Relaxed structures: FePdNi2

One point defect at a time was put into FePdNi2: Ni-on-Fe antisite; Ni-on-Pd antisite. The perfect cell has 32 atoms. Its lattice was held, and the atoms relaxed.

FePdNi2 (P4/mmm), spin-polarized, relaxed in r2SCAN (VASP):
{"group": "P4/mmm", "cell": {"a": 3.66, "c": 3.615}, "sites": [["Fe", "1a", 0, 0, 0], ["Ni", "2e", 0, 0.5, 0.5], ["Pd", "1c", 0.5, 0.5, 0]]}

A neutral Ni-on-Fe antisite in FePdNi2 (P4/mmm), 32-atom cell, spin-polarized, relaxed in r2SCAN (VASP):
{"group": "I4/mmm", "cell": {"a": 7.321, "c": 14.461}, "sites": [["Fe", "2b", 0, 0, 0.5], ["Fe", "4c", 0, 0.5, 0], ["Fe", "4d", 0, 0.5, 0.25], ["Fe", "4e", 0, 0, 0.2497], ["Ni", "2a", 0, 0, 0], ["Ni", "16n", 0, 0.2492, 0.3751], ["Ni", "16n", 0, 0.251, 0.1251], ["Pd", "8f", 0.25, 0.25, 0.25], ["Pd", "8h", 0.2491, 0.2491, 0]]}

A neutral Ni-on-Fe antisite in FePdNi2 (P4/mmm), 32-atom cell, spin-polarized, relaxed in PBEsol (Quantum ESPRESSO):
{"group": "I4/mmm", "cell": {"a": 7.263, "c": 14.341}, "sites": [["Fe", "2b", 0, 0, 0.5], ["Fe", "4c", 0, 0.5, 0], ["Fe", "4d", 0, 0.5, 0.25], ["Fe", "4e", 0, 0, 0.2496], ["Ni", "2a", 0, 0, 0], ["Ni", "16n", 0, 0.2494, 0.3752], ["Ni", "16n", 0, 0.2511, 0.1253], ["Pd", "8f", 0.25, 0.25, 0.25], ["Pd", "8h", 0.2493, 0.2493, 0]]}

A neutral Ni-on-Pd antisite in FePdNi2 (P4/mmm), 32-atom cell, spin-polarized, relaxed in r2SCAN (VASP):
{"group": "I4/mmm", "cell": {"a": 7.321, "c": 14.461}, "sites": [["Fe", "8f", 0.25, 0.25, 0.25], ["Fe", "8h", 0.2449, 0.2449, 0.5], ["Ni", "2b", 0, 0, 0.5], ["Ni", "16n", 0, 0.2459, 0.3774], ["Ni", "16n", 0, 0.2504, 0.1248], ["Pd", "2a", 0, 0, 0], ["Pd", "4c", 0, 0.5, 0], ["Pd", "4d", 0, 0.5, 0.25], ["Pd", "4e", 0, 0, 0.25]]}

A neutral Ni-on-Pd antisite in FePdNi2 (P4/mmm), 32-atom cell, spin-polarized, relaxed in PBEsol (Quantum ESPRESSO):
{"group": "I4/mmm", "cell": {"a": 7.263, "c": 14.341}, "sites": [["Fe", "8f", 0.25, 0.25, 0.25], ["Fe", "8h", 0.2448, 0.2448, 0.5], ["Ni", "2b", 0, 0, 0.5], ["Ni", "16n", 0, 0.2458, 0.3773], ["Ni", "16n", 0, 0.2504, 0.1248], ["Pd", "2a", 0, 0, 0], ["Pd", "4c", 0, 0.5, 0], ["Pd", "4d", 0, 0.5, 0.25], ["Pd", "4e", 0, 0, 0.2499]]}
